Relaxed structures: NbRuCoAl

Films of NbRuCoAl with (110) faces were cut to different thicknesses. Each has the bulk's composition, and bare surfaces. The in-plane lattice was held at the bulk's, and all atoms relaxed.

The (110) surface of NbRuCoAl (P4mm), 4.3 Å film, relaxed in PBEsol (VASP):
8
Lattice="4.3273 0 0 0 5.8094 0 0 0 15.1636" pbc="T T F"
Al 2.164 5.788 6.4
Nb 2.164 2.92 6.453
Ru 0 1.461 6.657
Co 0 4.354 6.76
Co 2.164 4.354 8.403
Ru 2.164 1.461 8.507
Nb 0 2.92 8.711
Al 0 5.788 8.764

The (110) surface of NbRuCoAl (P4mm), 6.5 Å film, relaxed in PBEsol (VASP):
12
Lattice="4.3273 0 0 0 5.8094 0 0 0 17.3273" pbc="T T F"
Nb 2.164 2.895 6.429
Al 2.164 5.76 6.433
Ru 0 1.422 6.635
Co 0 4.405 6.708
Ru 2.164 1.488 8.664
Nb 0 2.974 8.664
Co 2.164 4.352 8.664
Al 0 5.792 8.664
Co 0 4.405 10.62
Ru 0 1.422 10.692
Nb 2.164 2.895 10.898
Al 2.164 5.76 10.894

The (110) surface of NbRuCoAl (P4mm), 8.7 Å film, relaxed in PBEsol (VASP):
16
Lattice="4.3273 0 0 0 5.8094 0 0 0 19.4909" pbc="T T F"
Nb 2.164 2.887 6.41
Al 2.164 5.764 6.417
Ru 0 1.403 6.657
Co 0 4.425 6.731
Ru 2.164 1.462 8.649
Nb 0 2.97 8.625
Co 2.164 4.357 8.58
Al 0 5.778 8.745
Al 2.164 5.778 10.746
Ru 0 1.462 10.842
Nb 2.164 2.97 10.866
Co 0 4.357 10.911
Ru 2.164 1.403 12.834
Co 2.164 4.425 12.76
Nb 0 2.887 13.081
Al 0 5.764 13.074
